Trigonal ZnHfN2 from first principles

This crystal was derived from CaHfN2 (R-3m) by replacing Ca by Zn.

The geometry is from r2SCAN (VASP, 520 eV cutoff) under symmetry constraints. Values from the hybrid HSE06 (VASP) and PBEsol (Quantum ESPRESSO) follow a separate relaxation.

Computing times, on virtual CPUs of a shared Intel Xeon server
Method | k-points | One run
r2SCAN (VASP) | 11×11×11 | not given
PBEsol (Quantum ESPRESSO) | 11×11×11 | not given
GLLB-SC (GPAW) | 11×11×11 | 2.5 min on 2 CPUs
TASK (GPAW) | 11×11×11 | 6.7 min on 2 CPUs
r2SCANh (VASP) | 5×5×5 | not given
HSE06 (VASP) | 5×5×5 | not given
RPA@r2SCAN (VASP) | n/a | not given
One run is the wall time to compute the 4-atom cell from scratch, at fixed geometry with those k-points, plus any analysis of its bands, orbitals and charges, which differs between methods. Semilocal runs correct the energies, forces and stresses of r2SCANh (VASP) and HSE06 (VASP) for a coarse k-mesh, and a single run's time leaves them out. The RPA's time for a cell covers about twenty starts of its program, on the primitive cell and several k-meshes, which count as one run.

A machine-learned potential finds that this structure, once disturbed, distorts and gains at least 105 meV per atom. A static permittivity above about 25 can be sensitive to the pseudopotential for Hf. Programs then differ by 10 to 40%, and two that agree can share an error. The HSE06 k-mesh is coarse, which can put its gap about 0.05 eV off.

Band gap (eV): r2SCAN gives 1.98, HSE06 gives 2.63, PBEsol gives 1.60
Formation energy (eV/atom): r2SCAN gives −1.153, HSE06 gives −1.046, PBEsol gives −1.026
Volume per atom (Å³): r2SCAN gives 11.08, HSE06 gives 11.06, PBEsol gives 10.99
Mean static permittivity: PBEsol gives 68.9
Bulk modulus (GPa): PBEsol gives 210
Harmonic-mean electron mass (m_e): r2SCAN gives 0.562, HSE06 gives 0.513, PBEsol gives 0.567

In r2SCAN the gap is indirect; the valence edge is mainly N p; the conduction edge is mainly Hf d.

At 0 K, PBEsol finds no imaginary vibration at the zone centre. The RPA's numerical error is about 5 meV per atom in a crystal with a clear gap and 15 in one without, or at times three times that, so it doesn't resolve smaller differences. In RPA@r2SCAN (VASP), at the r2SCAN geometry, this crystal's formation energy from the elements is −1.036 eV/atom.

The crystal is trigonal (R-3m). Its primitive cell in POSCAR format:
ZnHfN2
1.0
3.1999 0 0
-1.5999 -2.7712 0
0 1.8474 -4.9994
N Zn Hf
2 1 1
Direct
0.7551 0.5103 0.2654
0.2449 0.4897 0.7346
0 0 0
0.5 0 0.5

Hf has 6 N at 2.19 Å; Zn has 6 N at 2.27 Å.